Relaxed structures: GaSe

Biaxial strain was applied to a sheet of GaSe in its plane. Positive strain is tensile. Only the atoms relaxed in the strained cells.

A sheet of GaSe, -0.8% biaxial strain in its plane, relaxed in PBEsol (GPAW):
4
Lattice="3.7222 0 0 -1.8611 3.2235 0 0 0 17.8169" pbc="T T F"
Se 0 2.149 6.489
Ga 0 0 7.688
Ga 0 0 10.129
Se 0 2.149 11.328

A sheet of GaSe, +0.8% biaxial strain in its plane, relaxed in PBEsol (GPAW):
4
Lattice="3.7822 0 0 -1.8911 3.2755 0 0 0 17.8169" pbc="T T F"
Se 0 2.184 6.517
Ga 0 0 7.687
Ga 0 0 10.13
Se 0 2.184 11.299

A sheet of GaSe, +1.6% biaxial strain in its plane, relaxed in PBEsol (GPAW):
4
Lattice="3.8122 0 0 -1.9061 3.3015 0 0 0 17.8169" pbc="T T F"
Se 0 2.201 6.531
Ga 0 0 7.687
Ga 0 0 10.13
Se 0 2.201 11.286
